Relaxed structures: Cs2MoF5

In Cs2MoF5, every Cs atom was replaced by Na or K. Each began in the structure of Cs2MoF5, and the atoms and the lattice relaxed within its symmetry.

Cs2MoF5 (P4/mmm), spin-polarized, not the ground state, relaxed in LDA (SIESTA):
{"group": "P4/mmm", "cell": {"a": 6.289, "c": 4.086}, "sites": [["Cs", "2e", 0, 0.5, 0.5], ["F", "1b", 0, 0, 0.5], ["F", "4j", 0.2264, 0.2264, 0], ["Mo", "1a", 0, 0, 0]]}

Na2MoF5 (P4/mmm), spin-polarized, not the ground state, unstable to distortion according to a learned potential, relaxed in PBEsol (our DFT code):
{"group": "P4/mmm", "cell": {"a": 5.812, "c": 4.005}, "sites": [["F", "1b", 0, 0, 0.5], ["F", "4j", 0.2454, 0.2454, 0], ["Mo", "1a", 0, 0, 0], ["Na", "2e", 0, 0.5, 0.5]]}

Na2MoF5 (P4/mmm), spin-polarized, not the ground state, unstable to distortion according to a learned potential, relaxed in r2SCAN (our DFT code):
{"group": "P4/mmm", "cell": {"a": 5.794, "c": 4.013}, "sites": [["F", "1b", 0, 0, 0.5], ["F", "4j", 0.2468, 0.2468, 0], ["Mo", "1a", 0, 0, 0], ["Na", "2e", 0, 0.5, 0.5]]}

Na2MoF5 (P4/mmm), spin-polarized, not the ground state, unstable to distortion according to a learned potential, relaxed in LDA (SIESTA):
{"group": "P4/mmm", "cell": {"a": 5.559, "c": 3.955}, "sites": [["F", "1b", 0, 0, 0.5], ["F", "4j", 0.2542, 0.2542, 0], ["Mo", "1a", 0, 0, 0], ["Na", "2e", 0, 0.5, 0.5]]}

K2MoF5 (P4/mmm), spin-polarized, not the ground state, unstable to distortion according to a learned potential, relaxed in PBEsol (our DFT code) (doubtful: two programs disagree under PBEsol):
{"group": "P4/mmm", "cell": {"a": 6.086, "c": 4.06}, "sites": [["F", "1b", 0, 0, 0.5], ["F", "4j", 0.235, 0.235, 0], ["K", "2e", 0, 0.5, 0.5], ["Mo", "1a", 0, 0, 0]]}

K2MoF5 (P4/mmm), spin-polarized, not the ground state, unstable to distortion according to a learned potential, relaxed in r2SCAN (our DFT code) (doubtful: two programs disagree under PBEsol):
{"group": "P4/mmm", "cell": {"a": 6.073, "c": 4.075}, "sites": [["F", "1b", 0, 0, 0.5], ["F", "4j", 0.2364, 0.2364, 0], ["K", "2e", 0, 0.5, 0.5], ["Mo", "1a", 0, 0, 0]]}

K2MoF5 (P4/mmm), spin-polarized, not the ground state, unstable to distortion according to a learned potential, relaxed in LDA (SIESTA):
{"group": "P4/mmm", "cell": {"a": 5.774, "c": 4.002}, "sites": [["F", "1b", 0, 0, 0.5], ["F", "4j", 0.2454, 0.2454, 0], ["K", "2e", 0, 0.5, 0.5], ["Mo", "1a", 0, 0, 0]]}
